Relaxed structures: NaMoCl6

A uniaxial stress strained NaMoCl6 along [0001]. Positive strain is tensile. Indices refer to the conventional cell of the ordered crystal (R-3). The atoms and the rest of the lattice relaxed, so that the only stress is the imposed one.

NaMoCl6 (R-3), spin-polarized, relaxed in OFR2 (VASP):
{"group": "R-3", "cell": {"a": 6.21, "c": 17.146}, "sites": [["Cl", "18f", 0.0124, 0.3752, 0.0892], ["Mo", "3b", 0, 0, 0.5], ["Na", "3a", 0, 0, 0]]}

NaMoCl6 (R-3), spin-polarized, relaxed in LDA (SIESTA):
{"group": "R-3", "cell": {"a": 6.091, "c": 16.57}, "sites": [["Cl", "18f", 0.0005, 0.6215, 0.0875], ["Mo", "3b", 0, 0, 0.5], ["Na", "3a", 0, 0, 0]]}

NaMoCl6 (R-3), +1% uniaxial strain along [0001], spin-polarized, relaxed in r2SCAN (our DFT code):
{"group": "R-3", "cell": {"a": 6.328, "c": 17.704}, "sites": [["Cl", "18f", 0.0205, 0.6441, 0.0908], ["Mo", "3b", 0, 0, 0.5], ["Na", "3a", 0, 0, 0]]}

NaMoCl6 (R-3), +1% uniaxial strain along [0001], spin-polarized, relaxed in PBEsol (our DFT code):
{"group": "R-3", "cell": {"a": 6.288, "c": 17.464}, "sites": [["Cl", "18f", 0.0164, 0.3805, 0.0905], ["Mo", "3b", 0, 0, 0.5], ["Na", "3a", 0, 0, 0]]}

NaMoCl6 (R-3), +1% uniaxial strain along [0001], spin-polarized, relaxed in OFR2 (VASP):
{"group": "R-3", "cell": {"a": 6.195, "c": 17.317}, "sites": [["Cl", "18f", 0.0122, 0.3745, 0.0898], ["Mo", "3b", 0, 0, 0.5], ["Na", "3a", 0, 0, 0]]}

NaMoCl6 (R-3), +1% uniaxial strain along [0001], spin-polarized, relaxed in LDA (SIESTA):
{"group": "R-3", "cell": {"a": 6.075, "c": 16.738}, "sites": [["Cl", "18f", 0.0003, 0.622, 0.088], ["Mo", "3b", 0, 0, 0.5], ["Na", "3a", 0, 0, 0]]}

NaMoCl6 (R-3), +2% uniaxial strain along [0001], spin-polarized, relaxed in r2SCAN (our DFT code):
{"group": "R-3", "cell": {"a": 6.312, "c": 17.879}, "sites": [["Cl", "18f", 0.0203, 0.3753, 0.0914], ["Mo", "3b", 0, 0, 0.5], ["Na", "3a", 0, 0, 0]]}

NaMoCl6 (R-3), +2% uniaxial strain along [0001], spin-polarized, relaxed in PBEsol (our DFT code):
{"group": "R-3", "cell": {"a": 6.272, "c": 17.637}, "sites": [["Cl", "18f", 0.0161, 0.6368, 0.0912], ["Mo", "3b", 0, 0, 0.5], ["Na", "3a", 0, 0, 0]]}

NaMoCl6 (R-3), +2% uniaxial strain along [0001], spin-polarized, relaxed in OFR2 (VASP):
{"group": "R-3", "cell": {"a": 6.18, "c": 17.489}, "sites": [["Cl", "18f", 0.012, 0.6384, 0.0903], ["Mo", "3b", 0, 0, 0.5], ["Na", "3a", 0, 0, 0]]}

NaMoCl6 (R-3), +2% uniaxial strain along [0001], spin-polarized, relaxed in LDA (SIESTA):
{"group": "R-3", "cell": {"a": 6.058, "c": 16.903}, "sites": [["Cl", "18f", 0.0001, 0.6227, 0.0886], ["Mo", "3b", 0, 0, 0.5], ["Na", "3a", 0, 0, 0]]}

NaMoCl6 (R-3), +3% uniaxial strain along [0001], spin-polarized, relaxed in r2SCAN (our DFT code):
{"group": "R-3", "cell": {"a": 6.296, "c": 18.055}, "sites": [["Cl", "18f", 0.0201, 0.646, 0.092], ["Mo", "3b", 0, 0, 0.5], ["Na", "3a", 0, 0, 0]]}

NaMoCl6 (R-3), +3% uniaxial strain along [0001], spin-polarized, relaxed in PBEsol (our DFT code):
{"group": "R-3", "cell": {"a": 6.256, "c": 17.81}, "sites": [["Cl", "18f", 0.016, 0.6379, 0.0919], ["Mo", "3b", 0, 0, 0.5], ["Na", "3a", 0, 0, 0]]}

NaMoCl6 (R-3), +3% uniaxial strain along [0001], spin-polarized, relaxed in OFR2 (VASP):
{"group": "R-3", "cell": {"a": 6.164, "c": 17.66}, "sites": [["Cl", "18f", 0.0119, 0.3725, 0.091], ["Mo", "3b", 0, 0, 0.5], ["Na", "3a", 0, 0, 0]]}

NaMoCl6 (R-3), +3% uniaxial strain along [0001], spin-polarized, relaxed in LDA (SIESTA):
{"group": "R-3", "cell": {"a": 6.043, "c": 17.069}, "sites": [["Cl", "18f", 0, 0.6237, 0.9108], ["Mo", "3b", 0, 0, 0.5], ["Na", "3a", 0, 0, 0]]}

NaMoCl6 (R-3), +3% uniaxial strain along [0001], other dimensions held, spin-polarized, relaxed in r2SCAN (our DFT code):
{"group": "R-3", "cell": {"a": 6.346, "c": 18.055}, "sites": [["Cl", "18f", 0.019, 0.7087, 0.4253], ["Mo", "3b", 0, 0, 0.5], ["Na", "3a", 0, 0, 0]]}

NaMoCl6 (R-3), +3% uniaxial strain along [0001], other dimensions held, spin-polarized, relaxed in PBEsol (our DFT code):
{"group": "R-3", "cell": {"a": 6.306, "c": 17.81}, "sites": [["Cl", "18f", 0.0189, 0.3794, 0.0918], ["Mo", "3b", 0, 0, 0.5], ["Na", "3a", 0, 0, 0]]}

NaMoCl6 (R-3), +3% uniaxial strain along [0001], other dimensions held, spin-polarized, relaxed in OFR2 (VASP):
{"group": "R-3", "cell": {"a": 6.21, "c": 17.66}, "sites": [["Cl", "18f", 0.0144, 0.6406, 0.091], ["Mo", "3b", 0, 0, 0.5], ["Na", "3a", 0, 0, 0]]}

NaMoCl6 (R-3), +3% uniaxial strain along [0001], other dimensions held, spin-polarized, relaxed in LDA (SIESTA):
{"group": "R-3", "cell": {"a": 6.091, "c": 17.069}, "sites": [["Cl", "18f", 0.002, 0.6234, 0.0892], ["Mo", "3b", 0, 0, 0.5], ["Na", "3a", 0, 0, 0]]}
